Computed properties of HfFeSb (P63mc)

HfFeSb was built from ZrFeSb (P63mc) by replacing Zr by Hf.

How was it computed?
PBEsol: plane-wave DFT (VASP), gave the structure
HSE06: hybrid DFT (VASP), at the PBEsol geometry

Computing times, on virtual CPUs of a shared Intel Xeon server
Method | k-points | One run
PBEsol (VASP) | 11×11×6 | not given
r2SCAN+SOC (VASP) | 11×11×6 | not given
SCAN+rVV10 (VASP) | 11×11×6 | not given
r2SCAN (GPAW) | 11×11×6 | 2.7 min on 8 CPUs
HSE06 (VASP) | 10×10×6 | not given
PBEsol+DMFT (w2dynamics) | 14×14×8 | not given
One run is the wall time to compute the 6-atom cell from scratch, at fixed geometry with those k-points, plus any analysis of its bands, orbitals and charges, which differs between methods. HSE06 (VASP) takes its exact exchange from every second k-point along each axis. DMFT's k-points and times are for primitive cells, which can have fewer atoms, and one run covers its bands and all the iterations of its loop.

The anisotropy is the energy with the spins across an axis, as a mean over such directions, less that with them along it. Here that axis is the crystal's main axis of symmetry. It is the spin-orbit part alone, with no dipolar or shape energy, for a perfectly ordered crystal at 0 K, from the magnetic force theorem on a finer k-mesh than the one listed (in the first method, 17×17×10). In tests on 17 metals, PBEsol gave the measured sign for 16, but came within a factor of two for only 10. HSE06 tends to make a metal's bands too wide and its moments too large, so a GGA is often nearer to measurement. Bulk HfFeSb was computed with parallel spins. At its relaxed geometry under PBEsol, the lower of two antiparallel starts ends within 15 meV per magnetic atom, so the true order is left open.

Where are the atoms?
The crystal is hexagonal (P63mc). Its primitive cell in fractional coordinates:
a, b, c = 4.285, 4.285, 6.578 Å; α, β, γ = 90°, 90°, 120°
Fe 0.3333 0.6667 0.1512
Fe 0.6667 0.3333 0.6512
Hf 0 0 0.001
Hf 0 0 0.501
Sb 0.3333 0.6667 0.7554
Sb 0.6667 0.3333 0.2554

What does the calculation predict?
Formation energy (eV/atom): PBEsol gives −0.405
Spin moment per atom (μB): PBEsol gives 0.30, HSE06 gives 0.60
Volume per atom (Å³): PBEsol gives 17.43
Magnetocrystalline anisotropy (positive for an easy axis), in meV/atom: PBEsol gives −0.042

It has no band gap in PBEsol, and the states at the Fermi level are mainly Fe d. It has none in HSE06 either. OFR2 in the program VASP has no result, as it failed a test of convergence. Dynamical mean-field theory (PBEsol+DMFT in w2dynamics; U = 6.6 eV and J = 0.82 eV on Fe d; a static U of 2 eV on Sb p) describes the paramagnet at 600 K. Such results depend on U and J, and some true Mott insulators stay metals. The paramagnet is a Fermi liquid. It has a mass enhancement of 1.8 and unscreened d moments of up to 0.8 μB.

What is known of its stability?
At 0 K, the machine-learned potential SevenNet-0 finds no imaginary vibration in a supercell of 48 atoms.